Computed properties of Ge2CoZnS4 (P4/mmm)

This crystal was built from Pb2CuHgO4 (P4/mmm; itself made from HgBa2CuO4 by substitution) by replacing Cu by Co, then replacing Hg by Zn, then replacing O by S, then replacing Pb by Ge.

How was it computed?
The geometry is from PBEsol (420 eV cutoff) under symmetry constraints. Values from the machine-learned potential PET-OMat-S follow a separate relaxation.

Computing times, on virtual CPUs of a shared Intel Xeon (Granite Rapids) server
Method | k-points | One run
PBEsol | 10×10×4 | 3.7 min on 1 CPU
PET-OMat-S | n/a | under 1 s on 1 CPU
One run is the wall time to compute the 8-atom cell from scratch, at fixed geometry with those k-points, plus any analysis of its bands, orbitals and charges, which differs between methods.

A machine-learned potential finds that this structure, once disturbed, distorts and gains at least 266 meV per atom. The density of states is a broadened average over interpolated bands, and can be 20% or more from the value at the Fermi level itself. In a related crystal, the spin moment per atom still moved on a denser k-mesh. The formation energy's elemental references include the S8 molecule. The spins were started parallel, and another order may lie lower.

What does the calculation predict?
Property | PBEsol | PET-OMat-S
Formation energy (eV/atom) | 0.039 | 0.060
Spin moment per atom (μB) | 0.14 | n/a
Volume per atom (Å³) | 21.74 | 22.99
Density of states at E_F (states/eV per atom) | 0.51 | n/a

It has no band gap in PBEsol, and the states at the Fermi level are mainly Co d.

What is known of its stability?
At 0 K, PET-OMat-S finds it unstable, with imaginary vibration at the zone centre (down to 200i cm⁻¹). In PBEsol it is unstable against its elements.

Where are the atoms?
{"space_group": "P4/mmm (No. 123)", "abc_angstrom": [4.359, 4.359, 9.155], "angles": [90, 90, 90], "sites": [["S", "2g", 0, 0, 0.2314], ["S", "2e", 0, 0.5, 0.5], ["Co", "1b", 0, 0, 0.5], ["Zn", "1a", 0, 0, 0], ["Ge", "2h", 0.5, 0.5, 0.3284]]}